Relaxed structures: InGa2Al3P6

Biaxial strain was applied to InGa2Al3P6 in the (010) plane. Positive strain is tensile. Indices refer to the conventional cell of the ordered crystal (Pm). The atoms and the rest of the lattice relaxed, so that the only stress is the imposed one.

InGa2Al3P6 (Pm), +0.5% biaxial strain in the (010) plane, relaxed in PBEsol (VASP):
{"group": "Pm", "cell": {"a": 5.537, "b": 3.895, "c": 11.805, "beta": 90.01}, "sites": [["Al", "1a", 0.9989, 0, 0.6616], ["Al", "1b", 0.4999, 0.5, 0.1737], ["Al", "1b", 0.5001, 0.5, 0.8266], ["Ga", "1a", 0.9982, 0, 0.3386], ["Ga", "1b", 0.4976, 0.5, 0.4992], ["In", "1a", 0.9989, 0, 0.0004], ["P", "1a", 0.7429, 0, 0.1784], ["P", "1a", 0.7432, 0, 0.8221], ["P", "1a", 0.7447, 0, 0.4997], ["P", "1b", 0.2445, 0.5, 0.3363], ["P", "1b", 0.2463, 0.5, 0.6632], ["P", "1b", 0.2847, 0.5, 0.0001]]}

InGa2Al3P6 (Pm), +1% biaxial strain in the (010) plane, relaxed in PBEsol (VASP):
{"group": "Pm", "cell": {"a": 5.565, "b": 3.883, "c": 11.863, "beta": 90.01}, "sites": [["Al", "1a", 0.9984, 0, 0.6616], ["Al", "1b", 0.4994, 0.5, 0.1736], ["Al", "1b", 0.4996, 0.5, 0.8267], ["Ga", "1a", 0.9977, 0, 0.3386], ["Ga", "1b", 0.4971, 0.5, 0.4992], ["In", "1a", 0.9983, 0, 0.0004], ["P", "1a", 0.7436, 0, 0.1784], ["P", "1a", 0.7439, 0, 0.8222], ["P", "1a", 0.7452, 0, 0.4997], ["P", "1b", 0.245, 0.5, 0.3363], ["P", "1b", 0.2469, 0.5, 0.6633], ["P", "1b", 0.2851, 0.5, 0.0001]]}

InGa2Al3P6 (Pm), +1.5% biaxial strain in the (010) plane, relaxed in PBEsol (VASP):
{"group": "Pm", "cell": {"a": 5.593, "b": 3.872, "c": 11.922, "beta": 90.01}, "sites": [["Al", "1a", 0.9978, 0, 0.6616], ["Al", "1b", 0.4989, 0.5, 0.1735], ["Al", "1b", 0.4991, 0.5, 0.8268], ["Ga", "1a", 0.9971, 0, 0.3385], ["Ga", "1b", 0.4966, 0.5, 0.4992], ["In", "1a", 0.9977, 0, 0.0004], ["P", "1a", 0.7441, 0, 0.1784], ["P", "1a", 0.7445, 0, 0.8222], ["P", "1a", 0.7457, 0, 0.4997], ["P", "1b", 0.2455, 0.5, 0.3363], ["P", "1b", 0.2474, 0.5, 0.6633], ["P", "1b", 0.2855, 0.5, 0.0001]]}

InGa2Al3P6 (Pm), +1.5% biaxial strain in the (010) plane, other dimensions held, relaxed in PBEsol (VASP):
{"group": "Pm", "cell": {"a": 5.593, "b": 3.907, "c": 11.922, "beta": 90.01}, "sites": [["Al", "1a", 0.9983, 0, 0.6617], ["Al", "1b", 0.4996, 0.5, 0.1735], ["Al", "1b", 0.4999, 0.5, 0.8268], ["Ga", "1a", 0.9976, 0, 0.3385], ["Ga", "1b", 0.497, 0.5, 0.4993], ["In", "1a", 0.9988, 0, 0.0004], ["P", "1a", 0.7434, 0, 0.1782], ["P", "1a", 0.7437, 0, 0.8223], ["P", "1a", 0.7452, 0, 0.4997], ["P", "1b", 0.245, 0.5, 0.3362], ["P", "1b", 0.2467, 0.5, 0.6634], ["P", "1b", 0.2847, 0.5, 0.0001]]}
